Relaxed structures: HfZr

In strained HfZr, one Zr atom in 18 was replaced by Y or Nb. All runs used one cell of 36 atoms, in which the atoms and the lattice normal to the strained plane relaxed.

HfZr (P-6m2), under -3% of biaxial strain in the (0001) plane, relaxed in PBEsol (VASP):
{"group": "P-6m2", "cell": {"a": 3.076, "c": 5.174}, "sites": [["Hf", "1f", "2/3", "1/3", 0.5], ["Zr", "1a", 0, 0, 0]]}

Y substituting for Zr in HfZr (P-6m2), under -3% of biaxial strain in the (0001) plane, 1 in 18, relaxed in PBEsol (VASP):
{"group": "P-6m2", "cell": {"a": 9.229, "c": 10.387}, "sites": [["Hf", "6n", 0.1107, 0.5554, 0.2509], ["Hf", "6n", 0.1126, 0.2252, 0.2531], ["Hf", "6n", 0.4439, 0.2219, 0.2502], ["Y", "1a", 0, 0, 0], ["Zr", "1b", 0, 0, 0.5], ["Zr", "1c", "1/3", "2/3", 0], ["Zr", "1d", "1/3", "2/3", 0.5], ["Zr", "1e", "2/3", "1/3", 0], ["Zr", "1f", "2/3", "1/3", 0.5], ["Zr", "6l", 0.001, 0.3372, 0], ["Zr", "6m", 0.3334, 0.0003, 0.5]]}

Nb substituting for Zr in HfZr (P-6m2), under -3% of biaxial strain in the (0001) plane, 1 in 18, relaxed in PBEsol (VASP):
{"group": "P-6m2", "cell": {"a": 9.229, "c": 10.32}, "sites": [["Hf", "6n", 0.1097, 0.2194, 0.2478], ["Hf", "6n", 0.1114, 0.5557, 0.2488], ["Hf", "6n", 0.445, 0.2225, 0.2502], ["Nb", "1a", 0, 0, 0], ["Zr", "1b", 0, 0, 0.5], ["Zr", "1c", "1/3", "2/3", 0], ["Zr", "1d", "1/3", "2/3", 0.5], ["Zr", "1e", "2/3", "1/3", 0], ["Zr", "1f", "2/3", "1/3", 0.5], ["Zr", "6l", 0.3301, 0.0012, 0], ["Zr", "6m", 0.0006, 0.3339, 0.5]]}
